Relaxed structures: Hf2Pd

One point defect at a time was put into Hf2Pd: Pd-on-Hf antisite (14-fold site); Pd interstitial; N interstitial. The perfect cell has 24 atoms. Its lattice was held, and the atoms relaxed.

Hf2Pd (Fd-3m), relaxed in r2SCAN+rVV10:
{"group": "Fd-3m", "origin": 2, "cell": {"a": 12.362}, "sites": [["Hf", "16c", 0, 0, 0], ["Hf", "48f", 0.061, 0.375, 0.875], ["Pd", "32e", 0.031, 0.031, 0.219]]}

A neutral Pd-on-Hf antisite (14-fold site) in Hf2Pd (Fd-3m), 24-atom cell, relaxed in r2SCAN:
{"group": "Imm2", "cell": {"a": 8.775, "b": 8.775, "c": 12.41}, "sites": [["Hf", "2a", 0, 0, 0.1913], ["Hf", "2a", 0, 0, 0.8173], ["Hf", "2b", 0, 0.5, 0.9365], ["Hf", "4c", 0.2467, 0, 0.6251], ["Hf", "4d", 0, 0.2556, 0.3779], ["Hf", "8e", 0.1818, 0.32, 0.7477], ["Hf", "8e", 0.1902, 0.1834, 0.0045], ["Pd", "2b", 0, 0.5, 0.5357], ["Pd", "4c", 0.1849, 0, 0.408], ["Pd", "4c", 0.1933, 0.5, 0.341], ["Pd", "4d", 0, 0.1868, 0.5971], ["Pd", "4d", 0, 0.3125, 0.1559]]}

A neutral Pd-on-Hf antisite (14-fold site) in Hf2Pd (Fd-3m), 24-atom cell, relaxed in PBEsol:
{"group": "Imm2", "cell": {"a": 8.692, "b": 8.692, "c": 12.292}, "sites": [["Hf", "2a", 0, 0, 0.9366], ["Hf", "2b", 0, 0.5, 0.1907], ["Hf", "2b", 0, 0.5, 0.8169], ["Hf", "4c", 0.2469, 0.5, 0.6253], ["Hf", "4d", 0, 0.2443, 0.3774], ["Hf", "8e", 0.1817, 0.1795, 0.7477], ["Hf", "8e", 0.191, 0.3168, 0.0044], ["Pd", "2a", 0, 0, 0.5395], ["Pd", "4c", 0.1806, 0.5, 0.4097], ["Pd", "4c", 0.1901, 0, 0.3401], ["Pd", "4d", 0, 0.1845, 0.1572], ["Pd", "4d", 0, 0.315, 0.5941]]}

A neutral Pd interstitial in Hf2Pd (Fd-3m), 24-atom cell, relaxed in r2SCAN:
25
Lattice="0 6.2049 6.2049 6.2049 0 6.2049 6.2049 6.2049 0" pbc="T T T"
Hf 3.172 3.305 0.754
Hf 6.208 6.193 2.333
Hf 3.185 5.401 2.878
Hf 5.416 3.08 3.08
Hf 0.825 3.185 3.185
Hf 3.172 0.754 3.305
Hf 7.797 4.583 4.583
Hf 4.585 7.654 4.726
Pd 5.14 4.944 4.944
Pd 7.285 7.263 5.111
Hf 3.185 2.878 5.401
Hf 2.27 5.458 5.458
Hf 6.208 2.333 6.193
Hf 10.14 6.223 6.223
Hf 6.153 10.027 6.185
Pd 2.106 7.237 7.237
Pd 7.285 5.111 7.263
Pd 5.097 7.402 7.402
Hf 4.585 4.726 7.654
Hf 7.805 7.809 7.809
Pd 8.124 10.48 8.093
Pd 10.562 8.189 8.189
Hf 6.153 6.185 10.027
Pd 10.443 10.403 10.403
Pd 8.124 8.093 10.48

A neutral Pd interstitial in Hf2Pd (Fd-3m), 24-atom cell, relaxed in PBEsol:
25
Lattice="0 6.1462 6.1462 6.1462 0 6.1462 6.1462 6.1462 0" pbc="T T T"
Hf 3.143 3.31 0.74
Hf 6.149 6.144 2.308
Hf 3.177 5.368 2.838
Hf 5.384 3.047 3.047
Hf 0.835 3.158 3.158
Hf 3.143 0.74 3.31
Hf 7.737 4.539 4.539
Hf 4.514 7.56 4.701
Pd 5.115 4.904 4.904
Pd 7.174 7.175 5.093
Hf 3.177 2.838 5.368
Hf 2.204 5.379 5.379
Hf 6.149 2.308 6.144
Hf 6.075 9.911 6.119
Hf 10.034 6.172 6.172
Pd 7.174 5.093 7.175
Pd 2.137 7.161 7.161
Pd 5.074 7.325 7.325
Hf 4.514 4.701 7.56
Hf 7.759 7.738 7.738
Pd 8.049 10.39 8.013
Pd 10.478 8.164 8.164
Hf 6.075 6.119 9.911
Pd 10.338 10.253 10.253
Pd 8.049 8.013 10.39

A neutral N interstitial in Hf2Pd (Fd-3m), 24-atom cell, relaxed in r2SCAN:
{"group": "R-3m", "cell": {"a": 8.775, "c": 21.494}, "sites": [["Hf", "3b", 0, 0, 0.5], ["Hf", "9e", 0, 0.5, 0], ["Hf", "18h", 0.0854, 0.5427, 0.8535], ["Hf", "18h", 0.0897, 0.5448, 0.6054], ["N", "3a", 0, 0, 0], ["Pd", "6c", 0, 0, 0.2794], ["Pd", "18h", 0.0846, 0.5423, 0.2599]]}

A neutral N interstitial in Hf2Pd (Fd-3m), 24-atom cell, relaxed in PBEsol:
{"group": "R-3m", "cell": {"a": 8.692, "c": 21.291}, "sites": [["Hf", "3b", 0, 0, 0.5], ["Hf", "9e", 0, 0.5, 0], ["Hf", "18h", 0.0853, 0.5426, 0.8536], ["Hf", "18h", 0.0894, 0.5447, 0.6052], ["N", "3a", 0, 0, 0], ["Pd", "6c", 0, 0, 0.2811], ["Pd", "18h", 0.0894, 0.5447, 0.2605]]}

A neutral N interstitial in Hf2Pd (Fd-3m), 24-atom cell, relaxed in r2SCAN+rVV10:
{"group": "R-3m", "cell": {"a": 8.741, "c": 21.412}, "sites": [["Hf", "3b", 0, 0, 0.5], ["Hf", "9e", 0, 0.5, 0], ["Hf", "18h", 0.0855, 0.5427, 0.8535], ["Hf", "18h", 0.0893, 0.5447, 0.6053], ["N", "3a", 0, 0, 0], ["Pd", "6c", 0, 0, 0.2799], ["Pd", "18h", 0.0858, 0.5429, 0.2601]]}
